Relaxed structures: CaCdZnO3

Biaxial strain was applied to CaCdZnO3 in the (0001) plane. Positive strain is tensile. Indices refer to the conventional cell of the ordered crystal (P3m1). The atoms and the rest of the lattice relaxed, so that the only stress is the imposed one.

CaCdZnO3 (P3m1), relaxed in PBEsol (Quantum ESPRESSO):
{"group": "P3m1", "cell": {"a": 3.513, "c": 16.864}, "sites": [["Ca", "1a", 0, 0, 0.8373], ["Ca", "1b", "1/3", "2/3", 0.656], ["Cd", "1b", "1/3", "2/3", 0.0112], ["Cd", "1b", "1/3", "2/3", 0.3311], ["O", "1a", 0, 0, 0.0565], ["O", "1a", 0, 0, 0.3764], ["O", "1a", 0, 0, 0.7041], ["O", "1b", "1/3", "2/3", 0.1999], ["O", "1b", "1/3", "2/3", 0.5221], ["O", "1b", "1/3", "2/3", 0.8814], ["Zn", "1a", 0, 0, 0.1719], ["Zn", "1a", 0, 0, 0.4914]]}

CaCdZnO3 (P3m1), -1.5% biaxial strain in the (0001) plane, relaxed in PBEsol (Quantum ESPRESSO):
{"group": "P3m1", "cell": {"a": 3.46, "c": 17.147}, "sites": [["Ca", "1a", 0, 0, 0.8357], ["Ca", "1b", "1/3", "2/3", 0.6548], ["Cd", "1b", "1/3", "2/3", 0.0094], ["Cd", "1b", "1/3", "2/3", 0.3296], ["O", "1a", 0, 0, 0.0579], ["O", "1a", 0, 0, 0.3781], ["O", "1a", 0, 0, 0.7049], ["O", "1b", "1/3", "2/3", 0.2011], ["O", "1b", "1/3", "2/3", 0.5235], ["O", "1b", "1/3", "2/3", 0.8823], ["Zn", "1a", 0, 0, 0.1711], ["Zn", "1a", 0, 0, 0.491]]}

CaCdZnO3 (P3m1), -3% biaxial strain in the (0001) plane, relaxed in PBEsol (Quantum ESPRESSO):
{"group": "P3m1", "cell": {"a": 3.407, "c": 17.401}, "sites": [["Ca", "1a", 0, 0, 0.8342], ["Ca", "1b", "1/3", "2/3", 0.6537], ["Cd", "1b", "1/3", "2/3", 0.0078], ["Cd", "1b", "1/3", "2/3", 0.3283], ["O", "1a", 0, 0, 0.0591], ["O", "1a", 0, 0, 0.3796], ["O", "1a", 0, 0, 0.7057], ["O", "1b", "1/3", "2/3", 0.2021], ["O", "1b", "1/3", "2/3", 0.5247], ["O", "1b", "1/3", "2/3", 0.8832], ["Zn", "1a", 0, 0, 0.1705], ["Zn", "1a", 0, 0, 0.4906]]}

CaCdZnO3 (P3m1), -4.5% biaxial strain in the (0001) plane, relaxed in PBEsol (Quantum ESPRESSO):
{"group": "P3m1", "cell": {"a": 3.355, "c": 17.642}, "sites": [["Ca", "1a", 0, 0, 0.8328], ["Ca", "1b", "1/3", "2/3", 0.6529], ["Cd", "1b", "1/3", "2/3", 0.0062], ["Cd", "1b", "1/3", "2/3", 0.3271], ["O", "1a", 0, 0, 0.06], ["O", "1a", 0, 0, 0.381], ["O", "1a", 0, 0, 0.7065], ["O", "1b", "1/3", "2/3", 0.2031], ["O", "1b", "1/3", "2/3", 0.526], ["O", "1b", "1/3", "2/3", 0.8838], ["Zn", "1a", 0, 0, 0.1696], ["Zn", "1a", 0, 0, 0.4903]]}

CaCdZnO3 (P3m1), -4.5% biaxial strain in the (0001) plane, other dimensions held, relaxed in PBEsol (Quantum ESPRESSO):
{"group": "P3m1", "cell": {"a": 3.355, "c": 16.865}, "sites": [["Ca", "1a", 0, 0, 0.8337], ["Ca", "1b", "1/3", "2/3", 0.6532], ["Cd", "1b", "1/3", "2/3", 0.0079], ["Cd", "1b", "1/3", "2/3", 0.3285], ["O", "1a", 0, 0, 0.0593], ["O", "1a", 0, 0, 0.38], ["O", "1a", 0, 0, 0.705], ["O", "1b", "1/3", "2/3", 0.2011], ["O", "1b", "1/3", "2/3", 0.5238], ["O", "1b", "1/3", "2/3", 0.8823], ["Zn", "1a", 0, 0, 0.1722], ["Zn", "1a", 0, 0, 0.4925]]}
